Computed properties of CsLuAg8Sb4 (C2/m)

CsLuAg8Sb4 was derived from RbLuAg8Sb4 (C2/m; itself made from SrAg4Sb2 by substitution) by replacing Rb by Cs.

Structure relaxed by PBE in a DFT program. Relaxed separately: the machine-learned potential PET-OMAD-S.

Computing times, on virtual CPUs of a shared Intel Xeon (Granite Rapids) server
Method | k-points | One run
PBE | 7×7×4 | 3.2 min on 4 CPUs
r2SCAN | 7×7×4 | 2 min on 4 CPUs
PET-OMAD-S | n/a | under 1 s on 1 CPU
One run is the wall time to compute the 14-atom cell from scratch, at fixed geometry with those k-points, plus any analysis of its bands, orbitals and charges, which differs between methods.

The density of states is a broadened average over interpolated bands, and can be 20% or more from the value at the Fermi level itself.

The crystal is monoclinic (C2/m). Its primitive cell in extended XYZ format, in Å:
14
Lattice="8.8579 -2.2491 -0.7896 8.8579 2.2491 -0.7896 -2.1313 0 8.6662" pbc="T T T"
Cs 0 0 0
Ag 4.052 0 3.162
Ag 3.623 0 0.289
Ag 14.252 0 1.01
Ag 11.268 0 1.028
Ag 11.962 0 6.798
Ag 11.533 0 3.925
Ag 4.317 0 6.059
Ag 1.332 0 6.077
Sb 1.042 0 3.346
Sb 6.454 0 0.514
Sb 9.13 0 6.574
Sb 14.543 0 3.741
Lu 7.792 0 3.544

Formation energy (eV/atom): PBE gives −0.109, PET-OMAD-S gives −0.109
Volume per atom (Å³): PBE gives 24.12, PET-OMAD-S gives 22.60
Bulk modulus (GPa): PET-OMAD-S gives 55
Density of states within 0.4 eV of E_F (states/eV per atom): PBE gives 0.24

It has no band gap in PBE.

At 0 K, PET-OMAD-S finds no imaginary vibration in a supercell of 28 atoms.